Computed properties of CrRh2O4 (Fd-3m)

CrRh2O4 was derived from CuRh2O4 (I41/amd) by replacing Cu by Cr.

The geometry is from PBEsol (Quantum ESPRESSO, 45 Ry cutoff) under symmetry constraints. Values from the machine-learned potential MACE-MPA-0 and LDA (VASP) follow a separate relaxation.

Computing times, on virtual CPUs of a shared server
Method | k-points | One run
PBEsol (Quantum ESPRESSO) | 7×7×7 | 1.7 min on 8 CPUs
LDA (VASP) | 7×7×7 | not given
MACE-MPA-0 | n/a | under 1 s on 1 CPU
One run is the wall time to compute the 14-atom cell from scratch, at fixed geometry with those k-points, plus any analysis of its bands, orbitals and charges, which differs between methods.

A machine-learned potential finds that this structure, once disturbed, distorts and gains at least 39 meV per atom. The density of states is a broadened average over interpolated bands, and can be 20% or more from the value at the Fermi level itself. The properties listed below are for a state without spin. A further run found that under PBEsol a magnetic state lies lower, so the missing moment comes from the set-up and isn't that functional's prediction.

The crystal is cubic (Fd-3m). Its primitive cell in extended XYZ format, in Å:
14
Lattice="2.979 -2.979 4.2129 -2.979 2.979 4.2129 -2.979 -2.979 -4.2129" pbc="T T T"
O -1.452 -2.979 1.079
O -2.979 1.527 3.186
O -2.979 -1.527 3.186
O -1.527 0 5.292
O -4.505 0 1.027
O 0 -1.527 3.133
O -2.979 -1.452 -1.079
O -1.452 0 1.027
Cr 0 -2.979 2.106
Cr 0 0 0
Rh -1.489 -2.979 -1.053
Rh 0 -1.489 5.266
Rh -2.979 -1.489 1.053
Rh -1.489 0 3.16

Property | PBEsol | MACE-MPA-0 | LDA
Formation energy (eV/atom) | −0.829 | n/a | −1.089
Volume per atom (Å³) | 10.68 | 11.82 | 10.42
Density of states within 0.4 eV of E_F (states/eV per atom) | 0.87 | n/a | 0.85

It has no band gap in PBEsol, and the states at the Fermi level are mainly Rh d and Cr d.

At 0 K, MACE-MPA-0 finds it unstable against strain.